Relaxed structures: Sr3SeTe2

One point defect at a time was put into Sr3SeTe2: Se vacancy; Sr vacancy (next to 3 Se and 3 Te); Se interstitial. The perfect cell has 24 atoms. Its lattice was held, and the atoms relaxed.

Sr3SeTe2 (P-3m1), relaxed in r2SCAN:
{"group": "P-3m1", "cell": {"a": 4.635, "c": 11.388}, "sites": [["Se", "1b", 0, 0, 0.5], ["Sr", "1a", 0, 0, 0], ["Sr", "2d", "1/3", "2/3", 0.6535], ["Te", "2d", "1/3", "2/3", 0.1732]]}

Sr3SeTe2 (P-3m1), relaxed in r2SCAN+rVV10:
{"group": "P-3m1", "cell": {"a": 4.609, "c": 11.323}, "sites": [["Se", "1b", 0, 0, 0.5], ["Sr", "1a", 0, 0, 0], ["Sr", "2d", "1/3", "2/3", 0.3467], ["Te", "2d", "1/3", "2/3", 0.8268]]}

A neutral Se vacancy in Sr3SeTe2 (P-3m1), 24-atom cell, relaxed in r2SCAN:
{"group": "P-3m1", "cell": {"a": 9.27, "c": 11.388}, "sites": [["Se", "3f", 0, 0.5, 0.5], ["Sr", "1a", 0, 0, 0], ["Sr", "2d", "1/3", "2/3", 0.6534], ["Sr", "3e", 0, 0.5, 0], ["Sr", "6i", 0.1674, 0.3348, 0.3466], ["Te", "2d", "1/3", "2/3", 0.1734], ["Te", "6i", 0.1665, 0.333, 0.8266]]}

A neutral Se vacancy in Sr3SeTe2 (P-3m1), 24-atom cell, relaxed in PBEsol:
{"group": "P-3m1", "cell": {"a": 9.138, "c": 11.232}, "sites": [["Se", "3f", 0, 0.5, 0.5], ["Sr", "1a", 0, 0, 0], ["Sr", "2d", "1/3", "2/3", 0.6532], ["Sr", "3e", 0, 0.5, 0], ["Sr", "6i", 0.1672, 0.3345, 0.3469], ["Te", "2d", "1/3", "2/3", 0.1738], ["Te", "6i", 0.1665, 0.333, 0.8266]]}

A neutral Se vacancy in Sr3SeTe2 (P-3m1), 24-atom cell, relaxed in r2SCAN+rVV10:
{"group": "P-3m1", "cell": {"a": 9.217, "c": 11.323}, "sites": [["Se", "3f", 0, 0.5, 0.5], ["Sr", "1a", 0, 0, 0], ["Sr", "2d", "1/3", "2/3", 0.6532], ["Sr", "3e", 0, 0.5, 0], ["Sr", "6i", 0.1671, 0.3342, 0.3469], ["Te", "2d", "1/3", "2/3", 0.1737], ["Te", "6i", 0.1665, 0.333, 0.8266]]}

A neutral Sr vacancy (next to 3 Se and 3 Te) in Sr3SeTe2 (P-3m1), 24-atom cell, relaxed in r2SCAN:
{"group": "P3m1", "cell": {"a": 9.27, "c": 11.388}, "sites": [["Se", "1b", "1/3", "2/3", 0.4993], ["Se", "3d", 0.3489, 0.1744, 0.5064], ["Sr", "1b", "1/3", "2/3", 0.9966], ["Sr", "1c", "2/3", "1/3", 0.6555], ["Sr", "3d", 0.1624, 0.3248, 0.6412], ["Sr", "3d", 0.3313, 0.1657, 0.0007], ["Sr", "3d", 0.5029, 0.0057, 0.3525], ["Te", "1a", 0, 0, 0.8265], ["Te", "1c", "2/3", "1/3", 0.1701], ["Te", "3d", 0.0038, 0.5019, 0.8277], ["Te", "3d", 0.1684, 0.3369, 0.1732]]}

A neutral Sr vacancy (next to 3 Se and 3 Te) in Sr3SeTe2 (P-3m1), 24-atom cell, relaxed in PBEsol:
{"group": "P3m1", "cell": {"a": 9.138, "c": 11.232}, "sites": [["Se", "1b", "1/3", "2/3", 0.4989], ["Se", "3d", 0.3484, 0.1742, 0.506], ["Sr", "1b", "1/3", "2/3", 0.9991], ["Sr", "1c", "2/3", "1/3", 0.6558], ["Sr", "3d", 0.1626, 0.3253, 0.6412], ["Sr", "3d", 0.3312, 0.1656, 0.0003], ["Sr", "3d", 0.5028, 0.0056, 0.352], ["Te", "1a", 0, 0, 0.826], ["Te", "1c", "2/3", "1/3", 0.1697], ["Te", "3d", 0.005, 0.5025, 0.8277], ["Te", "3d", 0.1672, 0.3343, 0.174]]}

A neutral Sr vacancy (next to 3 Se and 3 Te) in Sr3SeTe2 (P-3m1), 24-atom cell, relaxed in r2SCAN+rVV10:
{"group": "P3m1", "cell": {"a": 9.217, "c": 11.323}, "sites": [["Se", "1b", "1/3", "2/3", 0.4991], ["Se", "3d", 0.348, 0.174, 0.5057], ["Sr", "1b", "1/3", "2/3", 0.9985], ["Sr", "1c", "2/3", "1/3", 0.6554], ["Sr", "3d", 0.1625, 0.325, 0.6411], ["Sr", "3d", 0.3313, 0.1657, 0.0004], ["Sr", "3d", 0.5028, 0.0055, 0.3523], ["Te", "1a", 0, 0, 0.8262], ["Te", "1c", "2/3", "1/3", 0.1699], ["Te", "3d", 0.0045, 0.5022, 0.8276], ["Te", "3d", 0.1671, 0.3342, 0.1743]]}

A neutral Se interstitial in Sr3SeTe2 (P-3m1), 24-atom cell, relaxed in r2SCAN:
{"group": "C2/m", "cell": {"a": 16.056, "b": 9.27, "c": 11.388, "beta": 90.0}, "sites": [["Se", "2a", 0, 0, 0], ["Se", "4e", 0.25, 0.25, 0], ["Se", "4i", 0.0424, 0.5, 0.0856], ["Sr", "2c", 0, 0, 0.5], ["Sr", "2d", 0, 0.5, 0.5], ["Sr", "4f", 0.25, 0.25, 0.5], ["Sr", "4i", 0.1544, 0.5, 0.8552], ["Sr", "4i", 0.1696, 0, 0.8445], ["Sr", "8j", 0.0923, 0.2189, 0.1659], ["Te", "4i", 0.1661, 0.5, 0.3288], ["Te", "4i", 0.1784, 0, 0.3374], ["Te", "8j", 0.0821, 0.2459, 0.6725]]}

A neutral Se interstitial in Sr3SeTe2 (P-3m1), 24-atom cell, relaxed in PBEsol:
25
Lattice="9.1377 0 0 -4.5689 7.9135 0 0 0 11.2323" pbc="T T T"
Sr 0 0 0
Sr 4.569 0 0
Sr -2.284 3.957 0
Sr 2.284 3.957 0
Te 6.677 1.421 1.819
Te 2.251 1.296 1.938
Te 0.022 5.263 1.939
Te 4.572 5.316 1.938
Sr -0.274 2.449 3.757
Sr 2.311 6.926 3.757
Sr -2.242 6.57 3.87
Sr 4.392 2.74 4.002
Se 1.702 4.293 4.622
Se 0 0 5.616
Se 4.569 0 5.616
Se -2.284 3.957 5.616
Se 2.867 3.621 6.609
Sr 0.177 5.174 7.23
Sr 6.811 1.343 7.362
Sr 2.258 0.988 7.475
Sr 4.843 5.464 7.475
Te -0.003 2.598 9.294
Te 4.547 2.65 9.294
Te 2.318 6.617 9.294
Te -2.108 6.493 9.413

A neutral Se interstitial in Sr3SeTe2 (P-3m1), 24-atom cell, relaxed in r2SCAN+rVV10:
{"group": "C2/m", "cell": {"a": 15.965, "b": 9.217, "c": 11.323, "beta": 90.0}, "sites": [["Se", "2c", 0, 0, 0.5], ["Se", "4f", 0.25, 0.25, 0.5], ["Se", "4i", 0.0424, 0.5, 0.5863], ["Sr", "2a", 0, 0, 0], ["Sr", "2b", 0, 0.5, 0], ["Sr", "4e", 0.25, 0.25, 0], ["Sr", "4i", 0.1544, 0.5, 0.3555], ["Sr", "4i", 0.1696, 0, 0.3447], ["Sr", "8j", 0.0923, 0.2184, 0.6658], ["Te", "4i", 0.166, 0.5, 0.8287], ["Te", "4i", 0.1788, 0, 0.8376], ["Te", "8j", 0.0821, 0.246, 0.1726]]}
